Relaxed structures: Mo3Si

In Mo3Si, one Si atom in 8 was replaced by Mn, Pt or Au. All runs used one cell of 32 atoms, in which the atoms and the lattice relaxed.

Mo3Si (Pm-3n), relaxed in PBEsol:
{"group": "Pm-3n", "cell": {"a": 4.862}, "sites": [["Mo", "6d", 0, 0.25, 0.5], ["Si", "2a", 0, 0, 0]]}

Mn substituting for Si in Mo3Si (Pm-3n), 1 in 8, spin-polarized, relaxed in PBEsol:
{"group": "Im-3", "cell": {"a": 9.73}, "sites": [["Mn", "2a", 0, 0, 0], ["Mo", "24g", 0, 0.1251, 0.2503], ["Mo", "24g", 0, 0.3747, 0.2487], ["Si", "6b", 0, 0, 0.5], ["Si", "8c", 0.25, 0.25, 0.25]]}

Mn substituting for Si in Mo3Si (Pm-3n), 1 in 8, spin-polarized, relaxed in r2SCAN (doubtful):
{"group": "Im-3", "cell": {"a": 9.786}, "sites": [["Mn", "2a", 0, 0, 0], ["Mo", "24g", 0, 0.1254, 0.2517], ["Mo", "24g", 0, 0.3747, 0.249], ["Si", "6b", 0, 0, 0.5], ["Si", "8c", 0.25, 0.25, 0.25]]}

Mn substituting for Si in Mo3Si (Pm-3n), 1 in 8, spin-polarized, relaxed in HSE06 (doubtful):
{"group": "Im-3", "cell": {"a": 9.744}, "sites": [["Mn", "2a", 0, 0, 0], ["Mo", "24g", 0, 0.1257, 0.2527], ["Mo", "24g", 0, 0.3747, 0.2491], ["Si", "6b", 0, 0, 0.5], ["Si", "8c", 0.25, 0.25, 0.25]]}

Pt substituting for Si in Mo3Si (Pm-3n), 1 in 8, relaxed in PBEsol:
{"group": "Im-3", "cell": {"a": 9.75}, "sites": [["Mo", "24g", 0, 0.1263, 0.2531], ["Mo", "24g", 0, 0.375, 0.2496], ["Pt", "2a", 0, 0, 0], ["Si", "6b", 0, 0, 0.5], ["Si", "8c", 0.25, 0.25, 0.25]]}

Pt substituting for Si in Mo3Si (Pm-3n), 1 in 8, relaxed in r2SCAN:
{"group": "Im-3", "cell": {"a": 9.798}, "sites": [["Mo", "24g", 0, 0.1264, 0.2533], ["Mo", "24g", 0, 0.375, 0.2497], ["Pt", "2a", 0, 0, 0], ["Si", "6b", 0, 0, 0.5], ["Si", "8c", 0.25, 0.25, 0.25]]}

Pt substituting for Si in Mo3Si (Pm-3n), 1 in 8, relaxed in HSE06:
{"group": "Im-3", "cell": {"a": 9.75}, "sites": [["Mo", "24g", 0, 0.1265, 0.2531], ["Mo", "24g", 0, 0.375, 0.2498], ["Pt", "2a", 0, 0, 0], ["Si", "6b", 0, 0, 0.5], ["Si", "8c", 0.25, 0.25, 0.25]]}

Au substituting for Si in Mo3Si (Pm-3n), 1 in 8, relaxed in PBEsol:
{"group": "Im-3", "cell": {"a": 9.759}, "sites": [["Au", "2a", 0, 0, 0], ["Mo", "24g", 0, 0.1266, 0.2548], ["Mo", "24g", 0, 0.375, 0.2501], ["Si", "6b", 0, 0, 0.5], ["Si", "8c", 0.25, 0.25, 0.25]]}

Au substituting for Si in Mo3Si (Pm-3n), 1 in 8, relaxed in r2SCAN:
{"group": "Im-3", "cell": {"a": 9.807}, "sites": [["Au", "2a", 0, 0, 0], ["Mo", "24g", 0, 0.1267, 0.255], ["Mo", "24g", 0, 0.3749, 0.2502], ["Si", "6b", 0, 0, 0.5], ["Si", "8c", 0.25, 0.25, 0.25]]}

Au substituting for Si in Mo3Si (Pm-3n), 1 in 8, relaxed in HSE06:
{"group": "Im-3", "cell": {"a": 9.759}, "sites": [["Au", "2a", 0, 0, 0], ["Mo", "24g", 0, 0.127, 0.2549], ["Mo", "24g", 0, 0.3748, 0.2502], ["Si", "6b", 0, 0, 0.5], ["Si", "8c", 0.25, 0.25, 0.25]]}
